Relaxed structures: GaAl2P2As

In GaAl2P2As, one Al atom in 8 (next to 3 As and 1 P) was replaced by Zn, Hg or Pb. All runs used one cell of 24 atoms, in which the atoms and the lattice relaxed.

GaAl2P2As (P3m1), relaxed in PBE+D3 (CP2K):
{"group": "P3m1", "cell": {"a": 3.93, "c": 9.623}, "sites": [["Al", "1b", "1/3", "2/3", 0.3263], ["Al", "1c", "2/3", "1/3", 0.6734], ["As", "1b", "1/3", "2/3", 0.5826], ["Ga", "1a", 0, 0, 0.0004], ["P", "1a", 0, 0, 0.2479], ["P", "1c", "2/3", "1/3", 0.9193]]}

Zn substituting for Al (next to 3 As and 1 P) in GaAl2P2As (P3m1), 1 in 8, relaxed in PBEsol (VASP):
{"group": "P3m1", "cell": {"a": 7.77, "c": 9.659}, "sites": [["Al", "1b", "1/3", "2/3", 0.327], ["Al", "3d", 0.3342, 0.1671, 0.3259], ["Al", "3d", 0.5008, 0.0016, 0.6753], ["As", "1b", "1/3", "2/3", 0.5816], ["As", "3d", 0.3299, 0.1649, 0.5795], ["Ga", "1c", "2/3", "1/3", 0.9993], ["Ga", "3d", 0.1656, 0.3311, 0.0016], ["P", "1a", 0, 0, 0.9205], ["P", "1c", "2/3", "1/3", 0.2434], ["P", "3d", 0.0007, 0.5004, 0.9198], ["P", "3d", 0.167, 0.334, 0.2463], ["Zn", "1a", 0, 0, 0.6824]]}

Zn substituting for Al (next to 3 As and 1 P) in GaAl2P2As (P3m1), 1 in 8, relaxed in PBE+D3 (CP2K):
{"group": "P3m1", "cell": {"a": 7.81, "c": 9.705}, "sites": [["Al", "1b", "1/3", "2/3", 0.3274], ["Al", "3d", 0.3348, 0.1674, 0.3256], ["Al", "3d", 0.5004, 0.0009, 0.6749], ["As", "1b", "1/3", "2/3", 0.5816], ["As", "3d", 0.3322, 0.1661, 0.5791], ["Ga", "1c", "2/3", "1/3", 0.9971], ["Ga", "3d", 0.166, 0.332, 0.0027], ["P", "1a", 0, 0, 0.922], ["P", "1c", "2/3", "1/3", 0.2427], ["P", "3d", 0.0012, 0.5006, 0.9184], ["P", "3d", 0.1671, 0.3342, 0.248], ["Zn", "1a", 0, 0, 0.6829]]}

Hg substituting for Al (next to 3 As and 1 P) in GaAl2P2As (P3m1), 1 in 8, spin-polarized, relaxed in PBEsol (VASP):
{"group": "P3m1", "cell": {"a": 7.807, "c": 9.741}, "sites": [["Al", "1b", "1/3", "2/3", 0.3302], ["Al", "3d", 0.0017, 0.5009, 0.6763], ["Al", "3d", 0.3366, 0.1683, 0.3216], ["As", "1b", "1/3", "2/3", 0.5827], ["As", "3d", 0.349, 0.1745, 0.5732], ["Ga", "1c", "2/3", "1/3", 0.9956], ["Ga", "3d", 0.1674, 0.3349, 0.0049], ["Hg", "1a", 0, 0, 0.6849], ["P", "1a", 0, 0, 0.9365], ["P", "1c", "2/3", "1/3", 0.2372], ["P", "3d", 0.0014, 0.5007, 0.9197], ["P", "3d", 0.168, 0.336, 0.2485]]}

Pb substituting for Al (next to 3 As and 1 P) in GaAl2P2As (P3m1), 1 in 8, spin-polarized, relaxed in PBEsol (VASP):
{"group": "P3m1", "cell": {"a": 7.885, "c": 9.688}, "sites": [["Al", "1b", "1/3", "2/3", 0.33], ["Al", "3d", 0.0046, 0.5023, 0.6774], ["Al", "3d", 0.3369, 0.1684, 0.3189], ["As", "1b", "1/3", "2/3", 0.5836], ["As", "3d", 0.3649, 0.1825, 0.5724], ["Ga", "1c", "2/3", "1/3", 0.9948], ["Ga", "3d", 0.169, 0.3381, 0.0053], ["P", "1a", 0, 0, 0.9455], ["P", "1c", "2/3", "1/3", 0.2379], ["P", "3d", 0.0011, 0.5006, 0.9213], ["P", "3d", 0.168, 0.3359, 0.2499], ["Pb", "1a", 0, 0, 0.6726]]}
